Crystal record: Nb3Pd (Pm-3n)

Nb3Pd was derived from Nb3Pt (Pm-3n) by replacing Pt by Pd.

r2SCAN: meta-GGA DFT (VASP), gave the structure
PBEsol: plane-wave DFT (Quantum ESPRESSO), relaxed for itself
PET-OMAD-S: machine-learned potential, relaxed for itself

Computing times, on virtual CPUs of a shared Intel Xeon server
Method | k-points | One run
r2SCAN (VASP) | 8×8×8 | not given
PBEsol (Quantum ESPRESSO) | 8×8×8 | 1.7 min on 4 CPUs
rSCAN (VASP) | 8×8×8 | not given
TM (VASP) | 8×8×8 | not given
HSE06 (VASP) | 6×6×6 | not given
HSE12s (VASP) | 6×6×6 | not given
PET-OMAD-S | n/a | under 1 s on 1 CPU
One run is the wall time to compute the 8-atom cell from scratch, at fixed geometry with those k-points, plus any analysis of its bands, orbitals and charges, which differs between methods. HSE06 (VASP) takes its exact exchange from every second k-point along each axis.

The thermal expansion is from quasi-harmonic theory to first order, for the perfect crystal. Against 74 measured crystals, r2SCAN's mean coefficient was typically 10% off, and one time in ten 30% or more. PBEsol's was no worse, at 9% and 21%. The phonons were computed in supercells, with k-meshes of their own and a smearing of 0.3 eV. The learned potential's expansion is only a rough guide: typically 10% off PBEsol's, and at times a third or more. A metal's electrons add a small part, which the learned potential leaves out. The heat capacity is that of harmonic phonons and any free electrons at the static lattice, with the work of expansion. Against 65 measured crystals, the heat capacity in r2SCAN or PBEsol was typically 1.5% off, and one time in ten 5% or more.

{"space_group": "Pm-3n (No. 223)", "abc_angstrom": [5.172, 5.172, 5.172], "angles": [90, 90, 90], "sites": [["Nb", "6c", 0, 0.5, 0.25], ["Pd", "2a", 0, 0, 0]]}

At 0 K, r2SCAN finds no imaginary vibration at the zone centre.

Property | r2SCAN | PBEsol | PET-OMAD-S
Formation energy (eV/atom) | −0.174 | −0.174 | −0.184
Volume per atom (Å³) | 17.29 | 16.87 | 16.91
Mean linear thermal expansion coefficient at 300 K (10⁻⁶/K) | 6.65 | 6.55 | 7.84
Heat capacity at constant pressure at 300 K (J/(K·mol of atoms)) | 24.8 | 24.8 | 24.3

It has no band gap in r2SCAN, and the states at the Fermi level are mainly Nb d. It has none in HSE06 or HSE12s either.